Relaxed structures from a DFT study of Mo on Pb's site in Pb2ZrTiO6 (R3m)

They can include metastable forms and reference structures, such as a clean host or a free molecule. Learned potentials proposed many of the starting structures, and made any amorphous part.

A periodic cell (MoO36Pb11Ti6Zr6, charge +3, atomic moments summing to 0.9 μB), relaxed in r2SCAN:
60
Lattice="5.7339 -6.621 -4.7477 -2.867 8.2762 -4.7477 5.7339 6.621 4.7477" pbc="T T T"
O 4.135 2.444 -7.556
Ti 2.903 1.568 -6.235
Pb 3.15 -1.636 -5.251
O 4.195 0.675 -5.314
O 2.747 3.284 -5.327
O 7.046 5.581 -5.259
O 4.278 5.685 -5.316
O 5.602 -1.729 -5.224
O 1.371 5.686 -5.21
Pb 0.296 3.166 -4.879
Pb 5.854 3.425 -4.866
Pb 3.1 8.137 -4.76
Zr 5.843 -0.085 -3.984
Zr 8.671 4.993 -3.977
Zr 2.975 4.824 -3.818
O 2.456 1.778 -3.085
O 7.301 -0.95 -2.872
O 2.749 6.638 -2.896
O 8.416 6.687 -2.856
O 7.133 9.064 -2.856
O 4.096 -0.713 -2.772
O 5.489 1.608 -2.793
O 7.123 3.948 -2.803
O 1.243 4.198 -2.77
O 4.235 8.938 -2.808
O 1.498 9.029 -2.834
O 4.465 4.145 -2.734
Pb 5.875 6.841 -2.701
Pb 0.234 6.476 -2.593
Pb 5.881 -3.489 -2.501
Pb 8.678 1.851 -2.543
Mo 3.663 1.138 -2.133
Ti 0.057 3.192 -1.558
Ti 8.6 -1.636 -1.533
Ti 5.822 3.383 -1.501
Ti 2.827 8.299 -1.536
Ti 2.968 -1.859 -1.442
O 2.818 0.013 -0.69
O 4.213 2.348 -0.639
O 1.366 7.386 -0.593
O 7.018 7.442 -0.592
O 4.236 12.528 -0.586
O 7.076 2.31 -0.548
O 9.954 2.433 -0.537
O 4.136 7.291 -0.492
O 2.806 9.821 -0.474
O 8.576 -0.156 -0.409
O 1.306 2.52 -0.384
O 5.764 4.778 -0.273
Pb 2.803 4.722 -0.188
Pb 11.296 0.098 -0.092
Zr 5.528 6.666 0.688
Zr 2.818 1.538 0.875
Zr 8.539 1.778 0.872
O 2.943 3.325 1.834
O 8.465 3.554 1.871
O 5.536 8.347 1.907
O 4.427 5.626 2.097
O 4.201 10.728 2.063
Pb 5.491 3.336 2.156

A periodic cell (MoO36Pb11Ti6Zr6, charge +4), relaxed in r2SCAN:
60
Lattice="5.7339 -6.621 -4.7477 -2.867 8.2762 -4.7477 5.7339 6.621 4.7477" pbc="T T T"
O 4.231 2.492 -7.345
Ti 2.897 1.733 -6.143
O 1.487 5.859 -5.308
O 4.177 0.791 -5.206
O 2.631 3.277 -5.167
O 4.446 5.795 -5.188
O 7.314 6.112 -5.19
O 5.533 -1.853 -5.046
Pb 0.114 3.308 -4.928
Pb 5.804 3.344 -4.831
Mo 7.701 7.821 -4.431
Zr 5.66 -0.031 -3.916
Zr 2.944 5.079 -3.932
Zr 8.706 4.835 -3.822
O 8.521 6.84 -3.018
O 7.231 9.061 -3.044
O 3.078 -3.251 -2.915
O 5.866 1.787 -2.88
O 0.137 1.911 -2.863
O 6.999 4.283 -2.828
O 1.242 4.415 -2.827
O 2.89 6.746 -2.786
O 1.372 8.965 -2.834
O 4.222 -0.822 -2.747
O 7.22 -0.805 -2.72
Pb 8.367 1.677 -2.669
O 4.244 4.043 -2.724
Pb 5.474 -3.141 -2.595
Pb 0.071 6.901 -2.587
O 4.1 9.234 -2.616
Pb 2.902 1.694 -2.429
Pb 5.634 6.436 -2.299
Ti 8.466 -1.695 -1.681
Ti 0.218 3.517 -1.662
Ti 2.791 -1.619 -1.46
Ti 5.683 3.302 -1.501
Ti 2.809 8.266 -1.471
O 0.266 0.283 -0.627
O 7.286 2.563 -0.59
O 1.578 2.688 -0.591
O 1.36 7.352 -0.551
O 7.096 7.411 -0.593
O 2.954 -0.027 -0.458
O 4.41 2.384 -0.481
O 5.607 4.956 -0.485
O 4.402 12.232 -0.512
O 8.868 0.078 -0.43
O 4.199 7.458 -0.434
O 2.604 9.862 -0.344
Pb 3.01 5.062 -0.212
Pb 5.396 0.045 -0.147
Pb 8.549 5.066 -0.109
Zr 2.665 1.669 0.894
Zr 8.28 1.669 0.949
Zr 5.731 6.738 1.004
O 7.221 5.624 1.901
O 4.219 5.741 1.907
O 2.976 3.398 2.01
Pb 5.636 3.565 2.214
O 4.196 10.574 2.208

A periodic cell (MoO36Pb11Ti6Zr6, charge +3, atomic moments summing to 0.9 μB), relaxed in r2SCAN:
60
Lattice="5.7339 -6.621 -4.7477 -2.867 8.2762 -4.7477 5.7339 6.621 4.7477" pbc="T T T"
O 4.131 2.368 -7.78
Ti 2.814 1.579 -6.212
O 5.826 -1.634 -5.355
O 4.352 0.865 -5.334
O 2.899 3.242 -5.301
O 1.447 5.826 -5.278
O 4.613 5.684 -5.062
O 4.404 -3.994 -5.038
Pb 5.667 3.299 -4.881
Mo -2.087 7.744 -4.521
Zr 2.932 4.95 -3.956
Zr 5.61 -0.016 -3.95
Zr 8.736 4.741 -3.786
O 8.617 6.706 -2.988
O 1.414 4.105 -2.854
O 7.017 4.2 -2.899
O 4.119 9.123 -2.923
O 6.973 -1.178 -2.831
O 4.11 -0.871 -2.844
O 5.956 1.624 -2.77
O 0.195 1.74 -2.849
O 4.304 3.859 -2.82
O 1.426 8.861 -2.804
Pb 5.574 -3.629 -2.719
O 2.941 6.597 -2.723
O 7.148 9.055 -2.665
Pb 8.42 1.55 -2.567
Pb 2.721 1.75 -2.494
Pb 0.326 6.516 -2.477
Pb 5.708 6.549 -2.433
Ti 8.314 -1.641 -1.751
Ti 2.977 -1.762 -1.643
Ti 5.705 3.285 -1.519
Ti 2.907 8.287 -1.5
Ti 0.032 3.253 -1.431
O 8.283 0.025 -0.672
O 5.61 4.97 -0.591
O 2.778 9.993 -0.582
O 2.591 -0.09 -0.495
O 1.571 2.622 -0.487
O 7.229 2.657 -0.491
O 7.228 7.342 -0.5
O 4.383 7.588 -0.528
O 4.439 2.324 -0.45
Pb 2.803 5.038 -0.368
O 1.577 7.335 -0.439
O 4.157 12.537 -0.447
Pb 5.74 0.035 -0.119
Pb 8.435 4.836 -0.142
Pb 5.88 9.743 -0.099
Zr 8.694 1.474 0.758
Zr 2.96 1.712 0.912
Zr 5.642 6.547 0.999
O 7.145 5.52 1.828
O 3.957 5.766 1.813
O 8.55 3.281 2.009
O 4.378 10.556 2.003
Pb 6.011 3.159 2.066
O 3.011 3.25 2.189
O 5.268 6.658 4.014

A periodic cell (MoO36Pb11Ti6Zr6, charge +2, atomic moments summing to 1.8 μB), relaxed in r2SCAN:
60
Lattice="5.7339 -6.621 -4.7477 -2.867 8.2762 -4.7477 5.7339 6.621 4.7477" pbc="T T T"
O 4.26 2.351 -7.774
O 3.066 -0.111 -7.336
Ti 2.845 1.633 -6.296
O 2.822 3.367 -5.467
O 5.609 -1.625 -5.364
O 4.392 1.055 -5.308
O 4.269 5.822 -5.281
O 7.171 5.838 -5.251
O 1.371 5.992 -5.146
Pb 5.674 3.324 -4.854
Pb 3.029 8.094 -4.863
Zr 5.634 -0.018 -3.907
Zr 2.771 4.893 -3.925
Zr 8.549 5.036 -3.914
O 7.555 8.873 -3.298
O 7.178 -0.975 -2.929
O 4.388 4.001 -2.922
O 5.897 1.699 -2.832
O 1.392 3.898 -2.8
O 7.144 4.032 -2.846
O 3.055 6.605 -2.813
O 1.546 8.888 -2.846
O 3.042 -3.387 -2.657
O 4.141 -0.747 -2.714
O 4.446 8.963 -2.748
Pb 8.368 1.713 -2.605
Pb -0.17 6.767 -2.589
Pb 5.858 -3.214 -2.529
Pb 2.772 1.651 -2.499
Pb 5.501 6.599 -2.517
O 0.227 1.293 -2.247
Ti 2.842 -1.665 -1.581
Ti 5.7 3.302 -1.557
Ti -0.073 3.451 -1.629
Ti 8.627 -1.639 -1.496
Ti 2.829 8.24 -1.485
O 8.429 0 -0.629
O 2.256 0.06 -0.637
O 4.34 2.395 -0.586
O 5.769 4.945 -0.608
O 7.285 2.585 -0.521
O 1.527 7.349 -0.488
O 4.328 7.4 -0.457
O 7.241 7.489 -0.46
O 2.915 9.848 -0.535
Pb 5.462 10.064 -0.48
O 4.341 12.237 -0.542
O 10.273 2.316 -0.443
Pb 8.313 4.97 -0.352
O 1.391 2.55 -0.308
Mo 0.325 0.891 -0.081
Pb 2.787 5.116 -0.104
Zr 8.661 1.641 0.797
Zr 3.045 1.703 0.892
Zr 5.709 6.64 0.928
O 7.173 5.416 1.757
O 4.213 5.595 1.845
O 4.354 10.485 1.869
O 2.855 3.287 2.034
Pb 5.726 3.487 2.231

A periodic cell (MoO36Pb11Ti6Zr6, charge +1, atomic moments summing to 2.7 μB), relaxed in r2SCAN:
60
Lattice="5.7339 -6.621 -4.7477 -2.867 8.2762 -4.7477 5.7339 6.621 4.7477" pbc="T T T"
O 3.966 2.498 -7.798
Ti 2.888 1.688 -6.2
O 4.279 0.817 -5.358
O 7.161 5.641 -5.403
O 1.475 5.834 -5.356
O 5.695 -1.706 -5.23
O 2.787 3.274 -5.222
O 4.385 5.812 -5.222
Pb 5.905 3.402 -4.889
Pb 2.987 -1.51 -4.845
Pb 0.078 3.386 -4.847
Mo 8.08 8.575 -4.367
Zr 5.84 0.047 -3.866
Zr 2.919 5.004 -3.915
Zr 8.641 5.049 -3.936
O 8.375 6.892 -3.083
O 4.272 -0.817 -2.876
O 5.716 1.818 -2.906
O 1.217 4.248 -2.917
O 6.967 4.271 -2.91
O 2.745 6.757 -2.879
O 1.362 9.072 -2.818
O 4.109 9.15 -2.832
O 7.286 -0.823 -2.746
O 4.243 4.081 -2.724
O 7.113 9.158 -2.746
Pb 5.521 -3.145 -2.567
Pb 3.083 1.743 -2.518
Pb 8.858 1.835 -2.546
Pb 0.197 6.64 -2.5
Pb 5.819 6.56 -2.493
Ti 2.79 -1.61 -1.523
Ti 8.603 -1.617 -1.491
Ti 0.103 3.338 -1.518
Ti 5.762 3.347 -1.532
Ti 2.913 8.297 -1.49
O 1.611 2.63 -0.692
O 7.294 2.552 -0.664
O 1.431 7.391 -0.583
O 7.211 7.363 -0.586
O 2.963 0.002 -0.549
O 4.43 2.413 -0.518
O 5.696 4.955 -0.515
O 4.272 7.465 -0.531
O 4.396 12.338 -0.518
O 8.946 -0.092 -0.358
O 10.306 2.207 -0.447
O 2.749 9.864 -0.432
Pb 5.487 0.008 -0.096
Pb 2.973 4.987 -0.085
Zr 2.747 1.654 0.826
Zr 8.414 1.739 0.851
Zr 5.783 6.647 0.887
O 2.938 3.424 1.833
O 8.73 3.453 1.836
O 5.722 8.444 1.819
O 4.294 5.743 1.92
O 7.276 5.753 1.923
O 4.176 10.67 2.054
Pb 5.466 3.358 2.154

A periodic cell (MoO36Pb11Ti6Zr6, charge +1, atomic moments summing to 0.9 μB), relaxed in r2SCAN:
60
Lattice="5.7339 -6.621 -4.7477 -2.867 8.2762 -4.7477 5.7339 6.621 4.7477" pbc="T T T"
O 3.912 2.532 -7.749
O 1.424 2.669 -7.293
Ti 2.886 1.729 -6.132
O 7.163 5.537 -5.474
O 4.289 0.767 -5.383
O 1.475 5.727 -5.371
O 5.674 -1.766 -5.156
O 4.401 5.735 -5.244
O 2.825 3.166 -5.004
Pb 2.984 -1.553 -4.871
Pb 5.919 3.434 -4.943
Pb 0.112 3.451 -4.932
Mo 7.914 8.702 -4.267
Zr 8.637 5.068 -3.977
Zr 5.831 0.064 -3.891
Zr 2.938 5.032 -3.916
O 8.24 6.948 -3.256
O 5.714 1.829 -2.917
O 1.193 4.302 -2.889
O 6.956 4.29 -2.903
O 2.723 6.788 -2.903
O 4.3 -0.817 -2.828
O 1.348 9.13 -2.772
O 4.129 9.153 -2.796
O 7.262 -0.829 -2.725
Pb 8.831 1.915 -2.685
O 4.22 4.123 -2.653
Pb 5.581 -3.017 -2.602
Pb 3.096 1.77 -2.548
Pb 5.801 6.493 -2.469
Pb 0.215 6.702 -2.546
Ti 0.126 3.38 -1.56
Ti 2.797 -1.629 -1.543
Ti 8.616 -1.645 -1.542
Ti 5.793 3.328 -1.527
Ti 2.945 8.3 -1.505
O 7.298 2.533 -0.664
O 1.614 2.596 -0.725
O 1.44 7.348 -0.596
O 7.213 7.329 -0.602
O 3.017 -0.07 -0.466
O 4.452 2.373 -0.507
O 5.716 4.928 -0.469
O 4.257 7.404 -0.536
O 4.427 12.283 -0.52
O 10.343 2.17 -0.433
O 8.963 -0.196 -0.341
O 2.78 9.791 -0.322
Pb 5.494 0.082 -0.123
Pb 2.994 5.009 -0.148
Zr 2.699 1.628 0.806
Zr 8.493 1.702 0.844
Zr 5.794 6.662 0.908
O 2.926 3.423 1.767
O 8.717 3.487 1.786
O 5.669 8.476 1.796
O 4.289 5.731 1.911
Pb 5.441 3.327 2.032
O 7.284 5.807 1.972
O 4.128 10.717 2.115

A periodic cell (MoO36Pb11Ti6Zr6, atomic moments summing to 1.8 μB), relaxed in r2SCAN:
60
Lattice="5.7339 -6.621 -4.7477 -2.867 8.2762 -4.7477 5.7339 6.621 4.7477" pbc="T T T"
O 3.947 2.541 -7.738
Ti 2.866 1.644 -6.233
O 4.3 0.743 -5.382
O 7.177 5.574 -5.429
O 1.529 5.813 -5.361
O 4.404 5.692 -5.268
O 5.714 -1.741 -5.236
O 2.756 3.189 -5.171
Pb 3.029 -1.528 -4.86
Pb 0.119 3.339 -4.911
Pb 5.884 3.393 -4.877
Mo 7.984 8.635 -4.281
Zr 5.85 0.022 -3.902
Zr 2.927 4.964 -3.921
Zr 8.66 5.022 -3.946
O 8.394 6.844 -3.08
O 3.04 -3.233 -2.862
O 4.263 -0.841 -2.896
O 5.721 1.769 -2.909
O 1.215 4.228 -2.927
O 6.986 4.209 -2.897
O 2.777 6.716 -2.882
O 4.094 9.119 -2.86
O 1.366 9.057 -2.819
O 7.221 -0.913 -2.727
O 4.249 4.019 -2.744
Pb 8.878 1.809 -2.559
Pb 5.666 -3.049 -2.541
Pb 3.112 1.7 -2.544
Pb 0.21 6.616 -2.509
Pb 5.839 6.553 -2.462
O 6.982 8.946 -2.543
Ti 2.806 -1.68 -1.523
Ti 8.656 -1.656 -1.517
Ti 0.108 3.313 -1.546
Ti 5.806 3.285 -1.518
Ti 2.962 8.258 -1.515
O 1.597 2.564 -0.706
O 7.266 2.48 -0.634
O 1.469 7.346 -0.587
O 4.324 7.429 -0.559
O 2.97 -0.066 -0.527
O 10.261 2.212 -0.516
O 4.417 2.343 -0.544
O 5.642 4.877 -0.478
O 7.271 7.194 -0.513
O 2.784 9.83 -0.451
O 4.459 12.247 -0.48
O 8.916 -0.167 -0.377
Pb 5.527 0.015 -0.095
Pb 3.028 4.921 -0.117
Zr 2.725 1.59 0.8
Zr 8.54 1.689 0.859
Zr 5.812 6.584 0.909
O 2.966 3.382 1.777
O 5.721 8.403 1.8
O 4.224 5.756 1.898
O 7.244 5.666 1.98
Pb 5.496 3.171 2.135
O 4.172 10.647 2.068

A periodic cell (MoO36Pb11Ti6Zr6, atomic moments summing to 1.8 μB), relaxed in r2SCAN:
60
Lattice="5.7339 -6.621 -4.7477 -2.867 8.2762 -4.7477 5.7339 6.621 4.7477" pbc="T T T"
O 4.219 2.605 -7.456
O 3.127 -0.019 -7.413
Ti 2.945 1.643 -6.367
O 2.6 3.337 -5.364
O 5.58 -1.691 -5.343
O 4.41 5.649 -5.294
O 1.564 5.989 -5.311
O 4.274 0.973 -5.194
O 7.331 5.989 -5.232
Pb 2.899 -1.469 -4.921
Pb 0.09 3.295 -4.861
Pb 5.775 3.313 -4.808
Zr 5.759 0 -3.915
Zr 2.902 4.971 -3.918
Zr 8.67 5.029 -3.89
O 7.215 8.738 -3.131
O 7.253 -1.005 -2.962
O 4.222 -0.744 -2.857
O 5.915 1.742 -2.851
O 0.329 1.812 -2.924
O 7.056 4.21 -2.878
O 1.266 4.305 -2.87
O 2.957 6.744 -2.875
O 1.524 9.074 -2.907
O 3.131 -3.237 -2.802
O 4.318 3.981 -2.847
O 4.241 9.168 -2.782
Pb 8.482 1.829 -2.582
Pb 5.685 -3.289 -2.476
Pb 2.967 1.596 -2.525
Pb 0.071 6.497 -2.524
Pb 5.747 6.689 -2.456
Ti 8.575 -1.648 -1.579
Ti 0.009 3.223 -1.552
Ti 2.843 -1.651 -1.517
Ti 5.73 3.361 -1.491
Ti 2.881 8.268 -1.504
O 2.85 0.037 -0.573
O 8.339 0.093 -0.587
O 10.241 2.065 -0.628
O 4.425 2.416 -0.551
O 1.578 2.705 -0.552
O 1.453 7.381 -0.613
O 7.183 7.359 -0.616
O 2.694 9.947 -0.565
Mo 10.341 -0.151 -0.472
O 7.295 2.696 -0.549
O 5.6 4.981 -0.507
O 4.305 7.551 -0.483
O 4.493 12.313 -0.465
Pb 2.798 4.827 -0.196
Pb 5.613 -0.025 -0.097
Zr 2.788 1.597 0.836
Zr 8.545 1.728 0.871
Zr 5.783 6.64 0.883
O 3.149 3.439 1.823
O 7.28 5.669 1.873
O 4.285 10.494 1.932
Pb 5.565 3.158 2.209
O 4.345 6.025 2.176

A periodic cell (MoO36Pb11Ti6Zr6), relaxed in r2SCAN:
60
Lattice="5.7339 -6.621 -4.7477 -2.867 8.2762 -4.7477 5.7339 6.621 4.7477" pbc="T T T"
O 4.226 2.601 -7.45
O 3.11 0.001 -7.427
Ti 2.944 1.646 -6.359
O 2.598 3.339 -5.357
O 5.585 -1.68 -5.346
O 4.417 5.635 -5.307
O 1.567 5.989 -5.306
O 7.302 5.958 -5.252
O 4.269 0.957 -5.189
Pb 2.905 -1.461 -4.917
Pb 0.093 3.294 -4.861
Pb 5.786 3.308 -4.808
Zr 5.781 -0.003 -3.911
Zr 2.903 4.973 -3.915
Zr 8.665 5.057 -3.906
O 7.221 8.723 -3.108
O 7.287 -1.003 -2.968
O 4.242 -0.753 -2.859
O 5.911 1.746 -2.857
O 0.312 1.801 -2.907
O 4.325 3.987 -2.851
O 7.072 4.191 -2.878
O 1.268 4.294 -2.871
O 2.956 6.742 -2.872
O 1.537 9.078 -2.915
O 3.129 -3.226 -2.796
O 4.273 9.148 -2.779
Pb 8.491 1.9 -2.638
Pb 5.672 -3.291 -2.469
Pb 2.961 1.593 -2.526
Pb 0.08 6.5 -2.524
Pb 5.773 6.696 -2.454
Ti 8.585 -1.692 -1.588
Ti 0.002 3.227 -1.552
Ti 2.842 -1.654 -1.528
Ti 5.736 3.357 -1.488
Ti 2.896 8.265 -1.516
O 2.88 0.036 -0.572
O 8.304 0.044 -0.591
O 10.211 2.086 -0.634
O 4.413 2.421 -0.562
O 7.287 2.687 -0.551
O 1.453 7.403 -0.615
O 7.187 7.363 -0.589
O 2.718 9.948 -0.563
O 1.566 2.697 -0.546
O 5.594 4.968 -0.486
O 4.294 7.538 -0.463
O 4.495 12.316 -0.47
Mo 10.211 -0.12 -0.448
Pb 2.796 4.822 -0.217
Pb 5.576 -0.024 -0.112
Zr 2.782 1.595 0.836
Zr 8.567 1.74 0.856
Zr 5.778 6.634 0.883
O 3.15 3.439 1.816
O 7.292 5.682 1.879
O 4.279 10.504 1.93
Pb 5.582 3.163 2.208
O 4.371 6.03 2.236

A periodic cell (MoO36Pb11Ti6Zr6, charge -4), relaxed in r2SCAN:
60
Lattice="5.7339 -6.621 -4.7477 -2.867 8.2762 -4.7477 5.7339 6.621 4.7477" pbc="T T T"
O 3.251 0.141 -7.661
O 1.787 2.741 -7.68
O 4.441 2.547 -7.319
Ti 2.756 1.591 -6.441
O 5.612 -1.605 -5.353
O 1.533 5.823 -5.352
O 2.897 3.368 -5.27
O 4.296 0.948 -5.17
Pb 5.429 3.066 -5.153
O 4.428 5.789 -5.218
Pb 3.076 -1.776 -4.837
Mo 7.461 7.619 -4.196
Zr 5.82 -0.028 -3.888
Zr 2.892 4.981 -3.874
Zr 8.472 4.995 -3.927
O 3.025 -3.201 -2.893
O 4.229 -0.825 -2.879
O 1.277 4.157 -2.897
O 2.686 6.788 -2.884
O 1.577 9.215 -2.927
O 7.26 -0.891 -2.822
O 5.696 1.695 -2.796
O 4.224 3.896 -2.803
O 4.27 9.073 -2.767
O 7.064 4.161 -2.711
Pb 5.613 6.532 -2.704
Pb 8.866 1.597 -2.65
Pb 3.153 1.698 -2.636
Pb 5.637 -3.346 -2.455
Pb -0.041 6.56 -2.519
Ti 2.794 -1.69 -1.531
Ti 8.662 -1.621 -1.475
Ti 0.008 3.273 -1.541
Ti 5.827 3.269 -1.513
Ti 2.872 8.302 -1.505
O 1.728 12.555 -0.775
O 8.819 0.186 -0.75
O 4.29 2.379 -0.588
O 9.956 2.684 -0.587
O 1.357 7.543 -0.574
O 2.815 9.97 -0.571
O 2.994 -0.085 -0.455
O 1.386 2.559 -0.518
O 7.172 7.46 -0.539
O 4.498 12.246 -0.5
O 7.102 2.455 -0.444
O 4.164 7.528 -0.415
O 5.591 4.804 -0.341
Pb 5.482 -0.012 -0.119
Pb 3.074 4.95 -0.056
Pb 5.645 10.046 -0.068
Zr 2.755 1.643 0.775
Zr 8.607 1.551 0.825
Zr 5.847 6.598 0.823
O 3.08 3.425 1.828
O 4.186 5.882 1.798
O 4.333 10.691 1.817
O 5.638 8.364 1.912
O 7.235 5.716 1.975
Pb 5.604 3.159 2.092

A periodic cell (MoO36Pb11Ti6Zr6, atomic moments summing to 1.8 μB), relaxed in r2SCAN:
60
Lattice="5.7339 -6.621 -4.7477 -2.867 8.2762 -4.7477 5.7339 6.621 4.7477" pbc="T T T"
O 3.939 2.59 -7.734
Ti 2.859 1.692 -6.229
O 4.287 0.786 -5.375
O 7.165 5.609 -5.433
O 1.502 5.826 -5.36
O 4.388 5.752 -5.266
O 5.711 -1.699 -5.227
O 2.748 3.226 -5.155
Pb 3.002 -1.488 -4.861
Pb 0.127 3.42 -4.923
Pb 5.907 3.428 -4.905
Mo 7.972 8.685 -4.277
Zr 5.831 0.073 -3.906
Zr 2.923 5.014 -3.924
Zr 8.651 5.079 -3.949
O 8.383 6.895 -3.081
O 3.026 -3.187 -2.876
O 4.268 -0.811 -2.881
O 5.711 1.82 -2.918
O 1.203 4.276 -2.923
O 6.972 4.26 -2.903
O 2.756 6.762 -2.885
O 4.088 9.159 -2.856
O 1.355 9.106 -2.81
O 7.231 -0.859 -2.742
O 4.224 4.067 -2.725
Pb 5.638 -3 -2.557
Pb 8.855 1.884 -2.573
Pb 3.1 1.78 -2.549
Pb 5.83 6.597 -2.458
Pb 0.208 6.654 -2.512
O 6.977 9.003 -2.538
Ti 2.8 -1.627 -1.523
Ti 8.635 -1.607 -1.518
Ti 5.794 3.337 -1.525
Ti 0.093 3.358 -1.542
Ti 2.952 8.315 -1.516
O 1.59 2.605 -0.709
O 7.26 2.522 -0.645
O 1.455 7.39 -0.589
O 4.307 7.46 -0.557
O 2.965 -0.035 -0.513
O 10.254 2.262 -0.509
O 4.418 2.379 -0.54
O 5.654 4.919 -0.479
O 7.259 7.242 -0.518
O 4.441 12.29 -0.492
O 8.915 -0.127 -0.38
O 2.766 9.854 -0.417
Pb 5.517 0.079 -0.087
Pb 2.997 4.986 -0.116
Zr 2.715 1.635 0.801
Zr 8.531 1.732 0.852
Zr 5.799 6.645 0.907
O 2.952 3.426 1.776
O 5.708 8.451 1.804
O 4.241 5.768 1.901
O 7.241 5.713 1.972
Pb 5.47 3.284 2.105
O 4.155 10.699 2.076

A periodic cell (MoO78Pb25Ti13Zr13, charge +4), relaxed in r2SCAN:
130
Lattice="11.4679 -3.3105 4.7477 8.6009 1.6552 -9.4954 2.867 8.2762 9.4954" pbc="T T T"
O 9.952 2.517 -7.415
Ti 8.664 1.689 -6.164
O 12.936 0.74 -5.352
O 7.154 0.803 -5.372
O 9.984 0.783 -5.27
O 8.459 3.281 -5.26
Pb 11.489 3.441 -4.856
Zr 11.468 0.02 -3.867
Zr 8.612 5.015 -3.878
Zr 16.898 0.049 -3.821
O 18.714 -0.846 -3.089
O 17.447 1.752 -2.986
O 7.056 4.123 -2.895
O 12.737 4.215 -2.902
O 12.895 -0.982 -2.841
O 5.752 1.747 -2.83
O 11.593 1.739 -2.814
O 10.012 3.933 -2.849
O 15.583 -0.753 -2.702
Pb 11.765 6.605 -2.576
Pb 8.65 1.818 -2.45
Pb 14.238 1.791 -2.474
Ti 5.763 3.308 -1.487
Ti 11.46 3.32 -1.513
Ti 17.251 3.347 -1.524
Ti 14.287 -1.67 -1.444
O 3.029 0.004 -0.57
O 15.86 2.315 -0.612
O 18.69 2.504 -0.585
O 7.261 2.567 -0.559
O 12.997 2.65 -0.605
O 11.335 5.013 -0.588
O 13.024 7.328 -0.564
O 14.094 -0.023 -0.472
O 10.126 2.404 -0.508
O 4.397 2.465 -0.517
O 17.08 4.881 -0.471
O 10.151 7.807 -0.461
O 8.583 -0.077 -0.436
Pb 11.569 -0.107 -0.275
Pb 17.28 0.036 -0.052
Pb 5.652 0.111 -0.103
Pb 14.47 5.025 -0.147
Pb 8.556 4.94 -0.042
Zr 2.693 1.583 0.844
Zr 14.422 1.711 0.796
Zr 11.531 6.523 0.809
Zr 8.654 1.649 0.916
O 11.417 8.503 1.672
O 11.579 -1.401 1.825
O 14.56 3.462 1.845
O 4.353 0.754 1.867
O 7.062 0.825 1.866
O 15.81 0.764 1.912
O 12.72 1.111 1.866
O 3.005 3.36 1.851
O 8.722 3.434 1.885
O 12.92 5.672 1.94
O 7.259 5.756 1.91
O 9.961 5.842 1.864
O 15.613 5.937 1.891
Pb 8.39 -1.485 2.02
O 20.135 3.377 2.027
O 18.658 5.763 2.005
O 9.916 0.623 2.171
Pb 5.506 3.243 2.213
Pb 14.504 -1.686 2.286
Pb 17.094 3.235 2.266
Pb 11.45 3.475 2.266
Pb 8.389 8.049 2.346
Pb 14.448 8.242 2.282
Ti 11.692 0.183 3.01
Ti 19.944 4.908 3.052
Ti 5.687 0.038 3.19
Ti 8.595 4.92 3.25
Ti 14.33 4.949 3.232
O 11.717 -3.018 4.038
O 7.286 -0.757 4.115
O 13.018 -0.622 4.136
O 5.639 1.625 4.185
O 17.195 1.688 4.187
O 12.964 4.026 4.159
O 4.317 4.133 4.18
O 7.264 4.066 4.24
O 10.103 4.2 4.175
O 15.875 4.267 4.177
O 8.558 6.611 4.186
O 14.325 6.593 4.213
O 11.3 1.544 4.293
O 18.747 4.197 4.287
O 20.342 6.731 4.288
Pb 8.679 1.726 4.622
Pb 14.362 1.541 4.711
Pb 16.974 6.475 4.652
Pb 5.773 6.65 4.713
Pb 11.491 6.597 4.721
Mo 22.039 6.198 5.034
Zr 5.803 3.296 5.591
Zr 11.5 3.282 5.613
Zr 17.182 3.293 5.634
Zr 8.657 8.304 5.603
O 5.73 5.034 6.616
O 11.578 5.032 6.623
O 4.427 7.35 6.617
O 10.091 7.294 6.649
O 7.125 7.381 6.605
O 7.17 2.283 6.676
O 12.927 2.31 6.689
O 15.663 2.469 6.664
O 9.897 2.563 6.661
O 17.253 5.056 6.67
O 12.812 7.453 6.691
Pb 11.457 0.061 7.027
Pb 8.696 5.101 6.989
Pb 14.342 4.973 7.081
Ti 14.34 1.682 8.014
Ti 5.768 6.643 8.001
Ti 11.51 6.673 7.989
O 10.136 5.647 8.942
O 7.239 5.802 8.894
O 12.98 0.696 8.974
O 14.257 3.285 8.996
O 12.922 5.774 8.951
O 15.706 5.766 8.958
O 18.567 5.783 8.997
Pb 11.631 3.535 9.264
Zr 8.597 4.972 10.325
Zr 14.35 5.017 10.515
O 12.732 4.157 11.322
O 8.698 6.738 11.333
